Crystal record: BaMn3Sn6 (Cmcm)

The starting structure is that of BaRu3Sn6 (Cmcm), with Ru replaced by Mn.

VASP relaxed the atoms and the lattice in PBE, with PBE PAW potentials (Mn_pv, Sn_d, Ba_sv_GW), a 520 eV cutoff, Gaussian smearing of 0.1 eV and 4×4×6 k-points along the computed cell's own vectors. The spins are collinear and spin–orbit coupling is left out, so no moment has an orbital part. An atom's moment is the part within a sphere round it, so the atoms' moments needn't add up to the cell's. In a test, such moments on V to Ni lay typically 0.2 to 0.4 μB from measured ordered moments. In a test, a search of spin orders like the one below ended with antiparallel spins for three in four known antiferromagnets, and with parallel ones for seven in eight ferromagnets.

Computing times, on virtual CPUs of a shared Intel Xeon server
Method | k-points | Work | Runs | Total CPU time
PBE (VASP) | 4×4×6 | 1 cell of 20 atoms, relaxed | 15 | 52 h
A total includes any relaxation, mostly from another method's geometry, and further runs for band edges, spin states, other properties or references, whose cells and meshes can differ.

The PBE formation energy is against the pure elements, each relaxed by the same method, and has no fitted corrections. In a test on known compounds, such values lay typically 0.05 eV per atom from measured enthalpies, and over 0.18 in one case of ten. It doesn't show whether the crystal is stable against other compounds.

The crystal is orthorhombic (Cmcm). Its 20-atom cell in POSCAR format:
BaMn3Sn6
1.0
4.0862 -13.3498 0
4.0862 13.3498 0
0 0 4.3783
Mn Sn Ba
6 12 2
Direct
0.5962 0.0394 0.75
0.0394 0.5962 0.25
0.4038 0.9606 0.25
0.9606 0.4038 0.75
0.9642 0.0358 0.75
0.0358 0.9642 0.25
0.8649 0.1351 0.75
0.1351 0.8649 0.25
0.2448 0.1474 0.75
0.1474 0.2448 0.25
0.7552 0.8526 0.25
0.8526 0.7552 0.75
0.2532 0.7468 0.75
0.7468 0.2532 0.25
0.4677 0.1245 0.75
0.1245 0.4677 0.25
0.5323 0.8755 0.25
0.8755 0.5323 0.75
0.4108 0.5892 0.75
0.5892 0.4108 0.25

Spin moments in μB, in the same order of atoms:
PBE: 2.56 2.56 2.56 2.56 −2.58 −2.58 −0.01 −0.01 0.07 0.07 0.07 0.07 −0.11 −0.11 −0.09 −0.09 −0.09 −0.09 0.00 0.00

Net spin moment of the 20-atom cell: PBE gives 4.79 μB
Formation energy: PBE gives −0.118 eV/atom
Volume: PBE gives 23.88 Å³ per atom

In PBE the state given has antiparallel spins that don't cancel, and no gap or one of under 0.1 eV. Its spins started with sizes of 4 μB on Mn. The crystal was first relaxed from a start with parallel spins, and two other patterns of signs were then tried at that geometry. The lower lay 23 meV per atom of Mn below the first state, so it was relaxed in its turn and is the one given. The first had parallel spins, with a net moment of 13.70 μB for this cell. An order that wasn't tried may lie lower. The relaxation kept the symmetry of the atoms and their starting spins. Any distortions of under 0.02 Å were then averaged out.